Relaxed structures: Al2Cu

In Al2Cu at 9 GPa, every Cu atom was replaced by Zn, Ru or Au. Each began in the structure of Al2Cu, and the atoms and the lattice relaxed at 9 GPa within its symmetry.

Al2Zn (I4/mcm), at 9 GPa, relaxed in PBEsol (Quantum ESPRESSO):
{"group": "I4/mcm", "cell": {"a": 5.991, "c": 4.882}, "sites": [["Al", "8h", 0.1525, 0.3475, 0.5], ["Zn", "4a", 0, 0, 0.25]]}

Al2Ru (I4/mcm), at 9 GPa, relaxed in PBEsol (Quantum ESPRESSO):
{"group": "I4/mcm", "cell": {"a": 5.779, "c": 5.606}, "sites": [["Al", "8h", 0.2462, 0.2538, 0.5], ["Ru", "4a", 0, 0, 0.25]]}

Al2Au (I4/mcm), at 9 GPa, relaxed in PBEsol (Quantum ESPRESSO):
{"group": "I4/mcm", "cell": {"a": 6.066, "c": 5.232}, "sites": [["Al", "8h", 0.1494, 0.3506, 0], ["Au", "4a", 0, 0, 0.25]]}
